Relaxed structures: Li2PbSn

A uniaxial stress strained Li2PbSn along [110]. Positive strain is tensile. Indices refer to the conventional cell of the ordered crystal (P4/mmm). On the cubic axes of the simpler crystal in which Sn and Pb aren't told apart, [110] is of the type <100>. The atoms and the rest of the lattice relaxed, so that the only stress is the imposed one.

Li2PbSn (P4/mmm), -3% uniaxial strain along [110], relaxed in PBE (GPAW):
{"group": "Cmmm", "cell": {"a": 6.812, "b": 7.057, "c": 3.553}, "sites": [["Li", "4f", 0.25, 0.25, 0.5], ["Pb", "2a", 0, 0, 0], ["Sn", "2b", 0, 0.5, 0]]}

Li2PbSn (P4/mmm), -1.5% uniaxial strain along [110], relaxed in PBE (GPAW):
{"group": "Cmmm", "cell": {"a": 6.917, "b": 7.045, "c": 3.522}, "sites": [["Li", "4f", 0.25, 0.25, 0.5], ["Pb", "2a", 0, 0, 0], ["Sn", "2b", 0, 0.5, 0]]}

Li2PbSn (P4/mmm), +1.5% uniaxial strain along [110], relaxed in PBE (GPAW):
{"group": "Cmmm", "cell": {"a": 6.998, "b": 7.128, "c": 3.489}, "sites": [["Li", "4f", 0.25, 0.25, 0.5], ["Pb", "2b", 0, 0.5, 0], ["Sn", "2a", 0, 0, 0]]}

Li2PbSn (P4/mmm), +3% uniaxial strain along [110], relaxed in PBE (GPAW):
{"group": "Cmmm", "cell": {"a": 6.988, "b": 7.233, "c": 3.472}, "sites": [["Li", "4f", 0.25, 0.25, 0.5], ["Pb", "2b", 0, 0.5, 0], ["Sn", "2a", 0, 0, 0]]}

Li2PbSn (P4/mmm), +3% uniaxial strain along [110], other dimensions held, relaxed in PBE (GPAW):
{"group": "Cmmm", "cell": {"a": 7.023, "b": 7.233, "c": 3.5}, "sites": [["Li", "4f", 0.25, 0.25, 0.5], ["Pb", "2b", 0, 0.5, 0], ["Sn", "2a", 0, 0, 0]]}
